Relaxed structures: ZnS

The crystal structure of ZnS was changed from wurtzite to rocksalt, R-3m, zinc blende or NiAs type. The composition was held, and the atoms and the lattice relaxed within each structure's symmetry.

ZnS (P63/mmc), unstable to distortion according to a learned potential, relaxed in r2SCAN (VASP):
{"group": "P6_3/mmc", "cell": {"a": 3.592, "c": 5.875}, "sites": [["S", "2c", "1/3", "2/3", 0.25], ["Zn", "2a", 0, 0, 0]]}

ZnS (P63/mmc), unstable to distortion according to a learned potential, relaxed in LDA (GPAW):
{"group": "P6_3/mmc", "cell": {"a": 3.526, "c": 5.744}, "sites": [["S", "2c", "1/3", "2/3", 0.25], ["Zn", "2a", 0, 0, 0]]}
